Relaxed structures: Mo2Ti2S3Te5

In Mo2Ti2S3Te5, every Mo atom was replaced by Sn, W or Re. Each began in the structure of Mo2Ti2S3Te5, and the atoms and the lattice relaxed within its symmetry.

Mo2Ti2S3Te5 (P3m1), relaxed in r2SCAN+rVV10 (our DFT code):
{"group": "P3m1", "cell": {"a": 3.475, "c": 26.817}, "sites": [["Mo", "1c", "2/3", "1/3", 0.3878], ["Mo", "1c", "2/3", "1/3", 0.8758], ["S", "1b", "1/3", "2/3", 0.4409], ["S", "1b", "1/3", "2/3", 0.9289], ["S", "1c", "2/3", "1/3", 0.6852], ["Te", "1b", "1/3", "2/3", 0.3189], ["Te", "1b", "1/3", "2/3", 0.8068], ["Te", "1c", "2/3", "1/3", 0.0498], ["Te", "1c", "2/3", "1/3", 0.1883], ["Te", "1c", "2/3", "1/3", 0.5632], ["Ti", "1b", "1/3", "2/3", 0.1189], ["Ti", "1b", "1/3", "2/3", 0.6355]]}

Mo2Ti2S3Te5 (P3m1), relaxed in rVV10 (our DFT code):
{"group": "P3m1", "cell": {"a": 3.515, "c": 26.921}, "sites": [["Mo", "1c", "2/3", "1/3", 0.3888], ["Mo", "1c", "2/3", "1/3", 0.8754], ["S", "1b", "1/3", "2/3", 0.4424], ["S", "1b", "1/3", "2/3", 0.9289], ["S", "1c", "2/3", "1/3", 0.6858], ["Te", "1b", "1/3", "2/3", 0.3187], ["Te", "1b", "1/3", "2/3", 0.8052], ["Te", "1c", "2/3", "1/3", 0.0482], ["Te", "1c", "2/3", "1/3", 0.1891], ["Te", "1c", "2/3", "1/3", 0.5627], ["Ti", "1b", "1/3", "2/3", 0.1186], ["Ti", "1b", "1/3", "2/3", 0.6362]]}

Mo2Ti2S3Te5 (P3m1), relaxed in optB88-vdW (CP2K):
{"group": "P3m1", "cell": {"a": 3.532, "c": 27.038}, "sites": [["Mo", "1c", "2/3", "1/3", 0.3894], ["Mo", "1c", "2/3", "1/3", 0.8752], ["S", "1b", "1/3", "2/3", 0.4429], ["S", "1b", "1/3", "2/3", 0.9284], ["S", "1c", "2/3", "1/3", 0.6859], ["Te", "1b", "1/3", "2/3", 0.3198], ["Te", "1b", "1/3", "2/3", 0.8054], ["Te", "1c", "2/3", "1/3", 0.0484], ["Te", "1c", "2/3", "1/3", 0.1865], ["Te", "1c", "2/3", "1/3", 0.5643], ["Ti", "1b", "1/3", "2/3", 0.1172], ["Ti", "1b", "1/3", "2/3", 0.6366]]}

Sn2Ti2S3Te5 (P3m1), unstable to distortion according to a learned potential, relaxed in rVV10 (our DFT code):
{"group": "P3m1", "cell": {"a": 3.678, "c": 28.287}, "sites": [["S", "1b", "1/3", "2/3", 0.4528], ["S", "1b", "1/3", "2/3", 0.941], ["S", "1c", "2/3", "1/3", 0.6786], ["Sn", "1c", "2/3", "1/3", 0.3982], ["Sn", "1c", "2/3", "1/3", 0.8861], ["Te", "1b", "1/3", "2/3", 0.3017], ["Te", "1b", "1/3", "2/3", 0.7915], ["Te", "1c", "2/3", "1/3", 0.0523], ["Te", "1c", "2/3", "1/3", 0.1812], ["Te", "1c", "2/3", "1/3", 0.5656], ["Ti", "1b", "1/3", "2/3", 0.1164], ["Ti", "1b", "1/3", "2/3", 0.6345]]}

Sn2Ti2S3Te5 (P3m1), unstable to distortion according to a learned potential, relaxed in optB88-vdW (CP2K):
{"group": "P3m1", "cell": {"a": 3.692, "c": 28.376}, "sites": [["S", "1b", "1/3", "2/3", 0.4548], ["S", "1b", "1/3", "2/3", 0.9408], ["S", "1c", "2/3", "1/3", 0.6789], ["Sn", "1c", "2/3", "1/3", 0.4001], ["Sn", "1c", "2/3", "1/3", 0.8859], ["Te", "1b", "1/3", "2/3", 0.3017], ["Te", "1b", "1/3", "2/3", 0.7907], ["Te", "1c", "2/3", "1/3", 0.0518], ["Te", "1c", "2/3", "1/3", 0.179], ["Te", "1c", "2/3", "1/3", 0.5668], ["Ti", "1b", "1/3", "2/3", 0.115], ["Ti", "1b", "1/3", "2/3", 0.6346]]}

W2Ti2S3Te5 (P3m1), relaxed in rVV10 (our DFT code):
{"group": "P3m1", "cell": {"a": 3.507, "c": 27.031}, "sites": [["S", "1b", "1/3", "2/3", 0.4421], ["S", "1b", "1/3", "2/3", 0.9287], ["S", "1c", "2/3", "1/3", 0.6861], ["Te", "1b", "1/3", "2/3", 0.3185], ["Te", "1b", "1/3", "2/3", 0.8051], ["Te", "1c", "2/3", "1/3", 0.0484], ["Te", "1c", "2/3", "1/3", 0.189], ["Te", "1c", "2/3", "1/3", 0.5632], ["Ti", "1b", "1/3", "2/3", 0.1186], ["Ti", "1b", "1/3", "2/3", 0.6365], ["W", "1c", "2/3", "1/3", 0.3885], ["W", "1c", "2/3", "1/3", 0.8752]]}

W2Ti2S3Te5 (P3m1), relaxed in optB88-vdW (CP2K):
{"group": "P3m1", "cell": {"a": 3.517, "c": 27.117}, "sites": [["S", "1b", "1/3", "2/3", 0.4423], ["S", "1b", "1/3", "2/3", 0.9278], ["S", "1c", "2/3", "1/3", 0.6862], ["Te", "1b", "1/3", "2/3", 0.3199], ["Te", "1b", "1/3", "2/3", 0.8055], ["Te", "1c", "2/3", "1/3", 0.0484], ["Te", "1c", "2/3", "1/3", 0.1867], ["Te", "1c", "2/3", "1/3", 0.5646], ["Ti", "1b", "1/3", "2/3", 0.1174], ["Ti", "1b", "1/3", "2/3", 0.6369], ["W", "1c", "2/3", "1/3", 0.3894], ["W", "1c", "2/3", "1/3", 0.875]]}

Re2Ti2S3Te5 (P3m1), unstable to distortion according to a learned potential, relaxed in rVV10 (our DFT code):
{"group": "P3m1", "cell": {"a": 3.571, "c": 26.225}, "sites": [["Re", "1c", "2/3", "1/3", 0.3878], ["Re", "1c", "2/3", "1/3", 0.8751], ["S", "1b", "1/3", "2/3", 0.4387], ["S", "1b", "1/3", "2/3", 0.926], ["S", "1c", "2/3", "1/3", 0.6879], ["Te", "1b", "1/3", "2/3", 0.3187], ["Te", "1b", "1/3", "2/3", 0.8061], ["Te", "1c", "2/3", "1/3", 0.0491], ["Te", "1c", "2/3", "1/3", 0.1908], ["Te", "1c", "2/3", "1/3", 0.5628], ["Ti", "1b", "1/3", "2/3", 0.1198], ["Ti", "1b", "1/3", "2/3", 0.6372]]}

Re2Ti2S3Te5 (P3m1), unstable to distortion according to a learned potential, relaxed in optB88-vdW (CP2K):
{"group": "P3m1", "cell": {"a": 3.571, "c": 26.359}, "sites": [["Re", "1c", "2/3", "1/3", 0.3888], ["Re", "1c", "2/3", "1/3", 0.8747], ["S", "1b", "1/3", "2/3", 0.4392], ["S", "1b", "1/3", "2/3", 0.925], ["S", "1c", "2/3", "1/3", 0.6878], ["Te", "1b", "1/3", "2/3", 0.3201], ["Te", "1b", "1/3", "2/3", 0.8059], ["Te", "1c", "2/3", "1/3", 0.0494], ["Te", "1c", "2/3", "1/3", 0.1891], ["Te", "1c", "2/3", "1/3", 0.5638], ["Ti", "1b", "1/3", "2/3", 0.119], ["Ti", "1b", "1/3", "2/3", 0.6372]]}
